Relaxed structures: Ni2AgPb

The crystal structure of Ni2AgPb was changed from I4/mmm to Pmmn or P4/mmm. The composition was held, and the atoms and the lattice relaxed within each structure's symmetry.

Ni2AgPb (Fm-3m), relaxed in r2SCAN (VASP):
{"group": "Fm-3m", "cell": {"a": 6.237}, "sites": [["Ag", "4a", 0, 0, 0], ["Ni", "8c", 0.25, 0.25, 0.25], ["Pb", "4b", 0, 0, 0.5]]}

Ni2AgPb (Fm-3m), relaxed in LDA (SIESTA):
{"group": "Fm-3m", "cell": {"a": 6.116}, "sites": [["Ag", "4a", 0, 0, 0], ["Ni", "8c", 0.25, 0.25, 0.25], ["Pb", "4b", 0, 0, 0.5]]}

Ni2AgPb (I4/mmm), relaxed in PBEsol (VASP):
{"group": "I4/mmm", "cell": {"a": 4.385, "c": 6.174}, "sites": [["Ag", "2a", 0, 0, 0], ["Ni", "4d", 0, 0.5, 0.25], ["Pb", "2b", 0, 0, 0.5]]}

Ni2AgPb (I4/mmm), relaxed in LDA (SIESTA):
{"group": "I4/mmm", "cell": {"a": 4.327, "c": 6.107}, "sites": [["Ag", "2a", 0, 0, 0], ["Ni", "4d", 0, 0.5, 0.25], ["Pb", "2b", 0, 0, 0.5]]}

Ni2AgPb (P4/mmm), unstable to distortion according to a learned potential, relaxed in r2SCAN (VASP):
{"group": "P4/mmm", "cell": {"a": 4.224, "c": 3.426}, "sites": [["Ag", "1a", 0, 0, 0], ["Ni", "2e", 0, 0.5, 0.5], ["Pb", "1c", 0.5, 0.5, 0]]}

Ni2AgPb (P4/mmm), unstable to distortion according to a learned potential, relaxed in LDA (SIESTA):
{"group": "P4/mmm", "cell": {"a": 4.189, "c": 3.285}, "sites": [["Ag", "1a", 0, 0, 0], ["Ni", "2e", 0, 0.5, 0.5], ["Pb", "1c", 0.5, 0.5, 0]]}
